Relaxed structures: Sn5SSe9

In Sn5SSe9, one Se atom in 27 (site 8 of 9) was replaced by Cl or Sb. All runs used one cell of 45 atoms, in which the atoms and the lattice relaxed.

Cl substituting for Se (site 8 of 9) in Sn5SSe9 (P3m1), 1 in 27, relaxed in PBE+D3(BJ) (VASP):
{"group": "P31m", "cell": {"a": 6.627, "c": 30.003}, "sites": [["Cl", "1a", 0, 0, 0.9465], ["S", "1a", 0, 0, 0.7471], ["S", "2b", "1/3", "2/3", 0.7472], ["Se", "1a", 0, 0, 0.1471], ["Se", "1a", 0, 0, 0.3482], ["Se", "1a", 0, 0, 0.5496], ["Se", "2b", "1/3", "2/3", 0.1463], ["Se", "2b", "1/3", "2/3", 0.3482], ["Se", "2b", "1/3", "2/3", 0.5496], ["Se", "2b", "1/3", "2/3", 0.9432], ["Se", "3c", 0, 0.6665, 0.2535], ["Se", "3c", 0, "2/3", 0.6562], ["Se", "3c", 0, 0.6667, 0.4549], ["Se", "3c", 0, 0.6677, 0.8482], ["Se", "3c", 0, 0.6794, 0.0519], ["Sn", "3c", 0, 0.3334, 0.4016], ["Sn", "3c", 0, 0.3334, 0.603], ["Sn", "3c", 0, 0.3335, 0.795], ["Sn", "3c", 0, 0.3338, 0.2002], ["Sn", "3c", 0, 0.3498, 0.9997]]}

Sb substituting for Se (site 8 of 9) in Sn5SSe9 (P3m1), 1 in 27, relaxed in PBE+D3(BJ) (VASP):
{"group": "P31m", "cell": {"a": 6.67, "c": 29.345}, "sites": [["S", "1a", 0, 0, 0.7516], ["S", "2b", "1/3", "2/3", 0.7517], ["Sb", "1a", 0, 0, 0.9311], ["Se", "1a", 0, 0, 0.1433], ["Se", "1a", 0, 0, 0.3467], ["Se", "1a", 0, 0, 0.5502], ["Se", "2b", "1/3", "2/3", 0.143], ["Se", "2b", "1/3", "2/3", 0.3468], ["Se", "2b", "1/3", "2/3", 0.5502], ["Se", "2b", "1/3", "2/3", 0.9413], ["Se", "3c", 0, 0.6647, 0.0505], ["Se", "3c", 0, 0.6665, 0.6586], ["Se", "3c", 0, 0.6666, 0.2517], ["Se", "3c", 0, 0.6667, 0.4552], ["Se", "3c", 0, 0.6676, 0.8554], ["Sn", "3c", 0, 0.3313, 0.8], ["Sn", "3c", 0, 0.3332, 0.1974], ["Sn", "3c", 0, 0.3333, 0.401], ["Sn", "3c", 0, 0.3334, 0.6045], ["Sn", "3c", 0, 0.3389, 0.9959]]}
